Relaxed structures: CsK2Au3Sb2

In CsK2Au3Sb2, every K atom was replaced by Na or Rb. Each began in the structure of CsK2Au3Sb2, and the atoms and the lattice relaxed within its symmetry.

CsK2Au3Sb2 (R-3m), relaxed in PBEsol (VASP):
{"group": "R-3m", "cell": {"a": 6.259, "c": 21.806}, "sites": [["Au", "9d", 0, 0.5, 0.5], ["Cs", "3a", 0, 0, 0], ["K", "6c", 0, 0, 0.42], ["Sb", "6c", 0, 0, 0.2564]]}

CsK2Au3Sb2 (R-3m), relaxed in WC (GPAW):
{"group": "R-3m", "cell": {"a": 6.276, "c": 21.771}, "sites": [["Au", "9d", 0, 0.5, 0.5], ["Cs", "3a", 0, 0, 0], ["K", "6c", 0, 0, 0.4199], ["Sb", "6c", 0, 0, 0.2567]]}

CsK2Au3Sb2 (R-3m), relaxed in r2SCAN+D3(BJ) (VASP):
{"group": "R-3m", "cell": {"a": 6.31, "c": 21.694}, "sites": [["Au", "9d", 0, 0.5, 0.5], ["Cs", "3a", 0, 0, 0], ["K", "6c", 0, 0, 0.4202], ["Sb", "6c", 0, 0, 0.2566]]}

CsK2Au3Sb2 (R-3m), relaxed in PBEsol+D3 (SIESTA):
{"group": "R-3m", "cell": {"a": 6.088, "c": 21.604}, "sites": [["Au", "9d", 0, 0.5, 0.5], ["Cs", "3a", 0, 0, 0], ["K", "6c", 0, 0, 0.4206], ["Sb", "6c", 0, 0, 0.2613]]}

CsNa2Au3Sb2 (R-3m), relaxed in PBEsol (VASP):
{"group": "R-3m", "cell": {"a": 5.916, "c": 21.698}, "sites": [["Au", "9d", 0, 0.5, 0.5], ["Cs", "3a", 0, 0, 0], ["Na", "6c", 0, 0, 0.4251], ["Sb", "6c", 0, 0, 0.2621]]}

CsNa2Au3Sb2 (R-3m), relaxed in r2SCAN (VASP):
{"group": "R-3m", "cell": {"a": 6.019, "c": 21.939}, "sites": [["Au", "9d", 0, 0.5, 0.5], ["Cs", "3a", 0, 0, 0], ["Na", "6c", 0, 0, 0.4243], ["Sb", "6c", 0, 0, 0.2602]]}

CsNa2Au3Sb2 (R-3m), relaxed in WC (GPAW):
{"group": "R-3m", "cell": {"a": 5.957, "c": 21.561}, "sites": [["Au", "9d", 0, 0.5, 0.5], ["Cs", "3a", 0, 0, 0], ["Na", "6c", 0, 0, 0.4244], ["Sb", "6c", 0, 0, 0.2626]]}

CsNa2Au3Sb2 (R-3m), relaxed in PBEsol+D3 (SIESTA):
{"group": "R-3m", "cell": {"a": 5.846, "c": 21.136}, "sites": [["Au", "9d", 0, 0.5, 0.5], ["Cs", "3a", 0, 0, 0], ["Na", "6c", 0, 0, 0.4253], ["Sb", "6c", 0, 0, 0.2671]]}

CsRb2Au3Sb2 (R-3m), relaxed in WC (GPAW):
{"group": "R-3m", "cell": {"a": 6.453, "c": 21.913}, "sites": [["Au", "9d", 0, 0.5, 0.5], ["Cs", "3a", 0, 0, 0], ["Rb", "6c", 0, 0, 0.419], ["Sb", "6c", 0, 0, 0.2534]]}

CsRb2Au3Sb2 (R-3m), relaxed in r2SCAN+D3(BJ) (VASP):
{"group": "R-3m", "cell": {"a": 6.501, "c": 21.847}, "sites": [["Au", "9d", 0, 0.5, 0.5], ["Cs", "3a", 0, 0, 0], ["Rb", "6c", 0, 0, 0.4193], ["Sb", "6c", 0, 0, 0.2531]]}

CsRb2Au3Sb2 (R-3m), relaxed in PBEsol+D3 (SIESTA):
{"group": "R-3m", "cell": {"a": 6.237, "c": 21.792}, "sites": [["Au", "9d", 0, 0.5, 0.5], ["Cs", "3a", 0, 0, 0], ["Rb", "6c", 0, 0, 0.4198], ["Sb", "6c", 0, 0, 0.2583]]}

CsRb2Au3Sb2 (R-3m), held on the lattice of CsK2Au3Sb2, relaxed in HSE06 (VASP):
{"group": "R-3m", "cell": {"a": 6.468, "c": 21.955}, "sites": [["Au", "9d", 0, 0.5, 0.5], ["Cs", "3a", 0, 0, 0], ["Rb", "6c", 0, 0, 0.4177], ["Sb", "6c", 0, 0, 0.2528]]}

CsRb2Au3Sb2 (R-3m), held on the lattice of CsK2Au3Sb2, relaxed in PBEsol (VASP):
{"group": "R-3m", "cell": {"a": 6.259, "c": 21.806}, "sites": [["Au", "9d", 0, 0.5, 0.5], ["Cs", "3a", 0, 0, 0], ["Rb", "6c", 0, 0, 0.4191], ["Sb", "6c", 0, 0, 0.2559]]}

CsRb2Au3Sb2 (R-3m), held on the lattice of CsK2Au3Sb2, relaxed in r2SCAN (VASP):
{"group": "R-3m", "cell": {"a": 6.411, "c": 21.843}, "sites": [["Au", "9d", 0, 0.5, 0.5], ["Cs", "3a", 0, 0, 0], ["Rb", "6c", 0, 0, 0.4194], ["Sb", "6c", 0, 0, 0.2543]]}

CsRb2Au3Sb2 (R-3m), held on the lattice of CsK2Au3Sb2, relaxed in WC (GPAW):
{"group": "R-3m", "cell": {"a": 6.276, "c": 21.771}, "sites": [["Au", "9d", 0, 0.5, 0.5], ["Cs", "3a", 0, 0, 0], ["Rb", "6c", 0, 0, 0.419], ["Sb", "6c", 0, 0, 0.2563]]}

CsRb2Au3Sb2 (R-3m), held on the lattice of CsK2Au3Sb2, relaxed in PBEsol+D3 (SIESTA):
{"group": "R-3m", "cell": {"a": 6.088, "c": 21.604}, "sites": [["Au", "9d", 0, 0.5, 0.5], ["Cs", "3a", 0, 0, 0], ["Rb", "6c", 0, 0, 0.42], ["Sb", "6c", 0, 0, 0.2607]]}
